Relaxed structures: PdAl2

In PdAl2, one Al atom in 32 was replaced by Mn or Sb. All runs used one cell of 48 atoms, in which the atoms and the lattice relaxed.

Mn substituting for Al in PdAl2 (Fm-3m), 1 in 32, spin-polarized, relaxed in r2SCAN:
{"group": "I-43m", "cell": {"a": 11.814}, "sites": [["Al", "6b", 0, 0, 0.5], ["Al", "8c", 0.2492, 0.2492, 0.2492], ["Al", "12d", 0, 0.25, 0.5], ["Al", "12e", 0, 0, 0.2512], ["Al", "24g", 0.0005, 0.2497, 0.2497], ["Mn", "2a", 0, 0, 0], ["Pd", "8c", 0.127, 0.127, 0.873], ["Pd", "24g", 0.1244, 0.3747, 0.6253]]}

Mn substituting for Al in PdAl2 (Fm-3m), 1 in 32, spin-polarized, relaxed in PBEsol:
{"group": "I-43m", "cell": {"a": 11.776}, "sites": [["Al", "6b", 0, 0, 0.5], ["Al", "8c", 0.2495, 0.2495, 0.2495], ["Al", "12d", 0, 0.25, 0.5], ["Al", "12e", 0, 0, 0.2493], ["Al", "24g", 0.0002, 0.2499, 0.2499], ["Mn", "2a", 0, 0, 0], ["Pd", "8c", 0.1262, 0.1262, 0.8738], ["Pd", "24g", 0.1247, 0.3749, 0.6251]]}

Mn substituting for Al in PdAl2 (Fm-3m), 1 in 32, spin-polarized, relaxed in r2SCAN+rVV10:
{"group": "I-43m", "cell": {"a": 11.788}, "sites": [["Al", "6b", 0, 0, 0.5], ["Al", "8c", 0.2493, 0.2493, 0.2493], ["Al", "12d", 0, 0.25, 0.5], ["Al", "12e", 0, 0, 0.2511], ["Al", "24g", 0.0005, 0.2497, 0.2497], ["Mn", "2a", 0, 0, 0], ["Pd", "8c", 0.1268, 0.1268, 0.8732], ["Pd", "24g", 0.1244, 0.3746, 0.6254]]}

Mn substituting for Al in PdAl2 (Fm-3m), 1 in 32, spin-polarized, relaxed in HSE06:
{"group": "I-43m", "cell": {"a": 11.821}, "sites": [["Al", "6b", 0, 0, 0.5], ["Al", "8c", 0.2489, 0.2489, 0.2489], ["Al", "12d", 0, 0.25, 0.5], ["Al", "12e", 0, 0, 0.2524], ["Al", "24g", 0.0007, 0.2495, 0.2495], ["Mn", "2a", 0, 0, 0], ["Pd", "8c", 0.1277, 0.1277, 0.8723], ["Pd", "24g", 0.1241, 0.3744, 0.6256]]}

Sb substituting for Al in PdAl2 (Fm-3m), 1 in 32, relaxed in r2SCAN:
{"group": "I-43m", "cell": {"a": 11.841}, "sites": [["Al", "6b", 0, 0, 0.5], ["Al", "8c", 0.249, 0.249, 0.249], ["Al", "12d", 0, 0.25, 0.5], ["Al", "12e", 0, 0, 0.2555], ["Al", "24g", 0.0003, 0.2512, 0.2512], ["Pd", "8c", 0.1285, 0.1285, 0.8715], ["Pd", "24g", 0.1248, 0.1248, 0.375], ["Sb", "2a", 0, 0, 0]]}

Sb substituting for Al in PdAl2 (Fm-3m), 1 in 32, relaxed in PBEsol:
{"group": "I-43m", "cell": {"a": 11.811}, "sites": [["Al", "6b", 0, 0, 0.5], ["Al", "8c", 0.2489, 0.2489, 0.2489], ["Al", "12d", 0, 0.25, 0.5], ["Al", "12e", 0, 0, 0.2553], ["Al", "24g", 0.0003, 0.2512, 0.2512], ["Pd", "8c", 0.1285, 0.1285, 0.8715], ["Pd", "24g", 0.1248, 0.1248, 0.375], ["Sb", "2a", 0, 0, 0]]}

Sb substituting for Al in PdAl2 (Fm-3m), 1 in 32, relaxed in r2SCAN+rVV10:
{"group": "I-43m", "cell": {"a": 11.816}, "sites": [["Al", "6b", 0, 0, 0.5], ["Al", "8c", 0.249, 0.249, 0.249], ["Al", "12d", 0, 0.25, 0.5], ["Al", "12e", 0, 0, 0.2554], ["Al", "24g", 0.0003, 0.2512, 0.2512], ["Pd", "8c", 0.1285, 0.1285, 0.8715], ["Pd", "24g", 0.1248, 0.1248, 0.375], ["Sb", "2a", 0, 0, 0]]}

Sb substituting for Al in PdAl2 (Fm-3m), 1 in 32, relaxed in HSE06:
{"group": "I-43m", "cell": {"a": 11.84}, "sites": [["Al", "6b", 0, 0, 0.5], ["Al", "8c", 0.2492, 0.2492, 0.2492], ["Al", "12d", 0, 0.25, 0.5], ["Al", "12e", 0, 0, 0.2552], ["Al", "24g", 0.0002, 0.2514, 0.2514], ["Pd", "8c", 0.1283, 0.1283, 0.8717], ["Pd", "24g", 0.1247, 0.1247, 0.3748], ["Sb", "2a", 0, 0, 0]]}
